Relaxed structures: TaTi3Si4

The amount of As in TaTi3Si4 was varied, by putting it in place of one Si atom (site 2 of 2) in cells of 32, 16 and 8 atoms. In each cell the atoms and the lattice relaxed.

TaTi3Si4 (Pmmm), relaxed in PW91 (Quantum ESPRESSO):
{"group": "Pmmm", "cell": {"a": 3.596, "b": 4.428, "c": 7.556}, "sites": [["Si", "2r", 0, 0.5, 0.2496], ["Si", "2s", 0.5, 0, 0.2454], ["Ta", "1c", 0, 0, 0.5], ["Ti", "1a", 0, 0, 0], ["Ti", "1f", 0.5, 0.5, 0], ["Ti", "1h", 0.5, 0.5, 0.5]]}

As substituting for Si (site 2 of 2) in TaTi3Si4 (Pmmm), 6.25% As, relaxed in PBE (GPAW):
{"group": "Fmm2", "cell": {"a": 8.998, "b": 14.398, "c": 15.021}, "sites": [["As", "4a", 0, 0, 0.7277], ["Si", "4a", 0, 0, 0.2269], ["Si", "4a", 0, 0, 0.4753], ["Si", "4a", 0, 0, 0.9688], ["Si", "8c", 0, 0.2466, 0.2268], ["Si", "8c", 0, 0.2498, 0.9718], ["Si", "16e", 0.2252, 0.1258, 0.2249], ["Si", "16e", 0.2494, 0.125, 0.4746], ["Ta", "8c", 0, 0.1236, 0.0946], ["Ta", "8c", 0, 0.1272, 0.5997], ["Ti", "8b", 0.25, 0.25, 0.1007], ["Ti", "8b", 0.25, 0.25, 0.3486], ["Ti", "8c", 0, 0.1239, 0.3546], ["Ti", "8c", 0, 0.1267, 0.8494], ["Ti", "8d", 0.2483, 0, 0.3484], ["Ti", "8d", 0.2492, 0, 0.6011]]}

As substituting for Si (site 2 of 2) in TaTi3Si4 (Pmmm), 12.5% As, relaxed in PBE (GPAW):
16
Lattice="3.5974 0 4.5504 3.5974 0 -4.5504 3.5974 7.4839 0" pbc="T T T"
Ti 7.199 7.445 -4.319
Ti 5.396 0.008 -2.074
Ti 5.396 3.74 -2.078
Ti 1.799 0.008 -2.014
Si 3.597 1.873 -2.044
Si 7.195 5.617 -2.044
Si 1.799 1.841 0.231
As 5.396 1.811 0.231
Ta 3.601 3.776 0.231
Ta 7.191 3.776 0.231
Si 8.993 5.65 0.231
Si 5.396 5.651 0.231
Ti 7.191 7.445 0.231
Si 3.597 1.873 2.506
Ti 5.396 3.74 2.54
Si 7.195 5.617 2.506

As substituting for Si (site 2 of 2) in TaTi3Si4 (Pmmm), 25% As, relaxed in PBE (GPAW):
8
Lattice="-3.6065 0 0 0 0 4.628 0 7.443 0" pbc="T T T"
As -1.803 1.804 0.235
Ta 0 3.784 0.235
Si -1.803 5.622 0.235
Ti 0 7.373 0.235
Ti -1.803 0.017 2.549
Si 0 1.869 2.549
Ti -1.803 3.715 2.549
Si 0 5.588 2.549

As substituting for Si (site 2 of 2) in TaTi3Si4 (Pmmm), 25% As, relaxed in PW91 (Quantum ESPRESSO):
8
Lattice="-3.6063 0 0 0 0 4.6445 0 7.4319 0" pbc="T T T"
As -1.803 1.799 0.236
Ta 0 3.783 0.236
Si -1.803 5.614 0.236
Ti 0 7.358 0.236
Ti -1.803 0.019 2.558
Si 0 1.867 2.558
Ti -1.803 3.708 2.558
Si 0 5.58 2.558
